Computed properties of Mo2TiVO8 (Pmmm)

Mo2TiVO8 was built from W2TiVO8 (Pmmm; itself made from VO2 by substitution) by replacing W by Mo.

PBE: plane-wave DFT (Quantum ESPRESSO), gave the structure
PET-OMat-S: machine-learned potential, relaxed for itself
LDA: plane-wave DFT (ABINIT), at the PBE geometry

Computing times, on virtual CPUs of a shared server
Method | k-points | One run
PBE (Quantum ESPRESSO) | 11×5×5 | 3 min on 16 CPUs
LDA (ABINIT) | 11×5×5 | not given
r2SCAN (VASP) | 11×5×5 | not given
PET-OMat-S | n/a | under 1 s on 1 CPU
One run is the wall time to compute the 12-atom cell from scratch, at fixed geometry with those k-points, plus any analysis of its bands, orbitals and charges, which differs between methods.

PBE often misses the gap of magnetic compounds like this one. The density of states is a broadened average over interpolated bands, and can be 20% or more from the value at the Fermi level itself. Bulk Mo2TiVO8 was computed with parallel spins. At its relaxed geometry under PBE, one antiparallel start ends about 55 meV per magnetic atom higher, and no other order was tried.

data_Mo2TiVO8
_symmetry_space_group_name_H-M 'Pmmm'
_symmetry_Int_Tables_number 47
_cell_length_a 2.887
_cell_length_b 6.62
_cell_length_c 6.802
_cell_angle_alpha 90
_cell_angle_beta 90
_cell_angle_gamma 90
loop_
_atom_site_label
_atom_site_fract_x
_atom_site_fract_y
_atom_site_fract_z
O1 0 0.3 0
O2 0.5 0.5 0.2913
O3 0 0.2032 0.5
O4 0.5 0 0.2087
Ti1 0.5 0.5 0
V1 0.5 0 0.5
Mo1 0 0 0
Mo2 0 0.5 0.5

Method | Formation energy (eV/atom) | Spin moment per atom (μB) | Volume per atom (Å³) | Density of states within 0.4 eV of E_F (states/eV per atom)
PBE | −2.248 | 0.27 | 10.83 | 0.52
PET-OMat-S | n/a | n/a | 11.22 | n/a
LDA | n/a | 0.17 | n/a | 0.63

It has no band gap in PBE, and the states at the Fermi level are mainly Mo d and V d.

At 0 K, PET-OMat-S finds it unstable, with imaginary vibration at the zone centre (down to 133i cm⁻¹).